Tetragonal BaPt2Te3 from first principles

This crystal was built from BaPt2S3 (P41212) by replacing S by Te.

The geometry is from PBE (VASP, 450 eV cutoff) under symmetry constraints. Single-point runs followed with the hybrid HSE06@PBE (GPAW) and revPBE (ABINIT). Values from the machine-learned potential SevenNet-l3i5 follow a separate relaxation.

Computing times, on virtual CPUs of a shared server
Method | k-points | One run
PBE (VASP) | 3×3×2 | not given
revPBE (ABINIT) | 3×3×2 | 11 min on 8 CPUs
HSE06@PBE (GPAW) | 2×2×1 | not given
SevenNet-l3i5 | n/a | under 1 s on 1 CPU
One run is the wall time to compute the 24-atom cell from scratch, at fixed geometry with those k-points, plus any analysis of its bands, orbitals and charges, which differs between methods.

Spin-orbit coupling is left out of the properties listed below, though the crystal holds Pt and Te. In PBE, the conduction edge lies off the points of symmetry and was only roughly located, which at times puts the electron mass 10% or more off. In revPBE, the valence edge lies off the points of symmetry and was only roughly located, which at times puts the hole mass 10% or more off.

{"space_group": "P41212 (No. 92)", "abc_angstrom": [7.623, 7.623, 13.882], "angles": [90, 90, 90], "sites": [["Te", "8b", 0.3789, 0.2481, 0.2383], ["Te", "4a", 0.2435, 0.2435, 0], ["Ba", "4a", 0.6235, 0.6235, 0], ["Pt", "8b", 0.256, 0.4978, 0.1223]]}

Property | Method and value
Band gap (eV) | PBE gives 0.75, HSE06@PBE gives 1.39, revPBE gives 0.78
Formation energy (eV/atom) | PBE gives −0.776, SevenNet-l3i5 gives −0.786
Volume per atom (Å³) | PBE gives 33.62, SevenNet-l3i5 gives 32.84
Harmonic-mean electron mass (m_e) | PBE gives 0.892, revPBE gives 0.913
Harmonic-mean hole mass (m_e) | PBE gives 0.55, revPBE gives 1.81

In PBE the gap is nearly direct; the valence edge is mainly Te p and Pt d. With 4×4×3 k-points in place of 3×3×2, PBE gives a harmonic-mean hole mass of 2.17 m_e.

At 0 K, SevenNet-l3i5 finds a vibration that is very soft or unstable.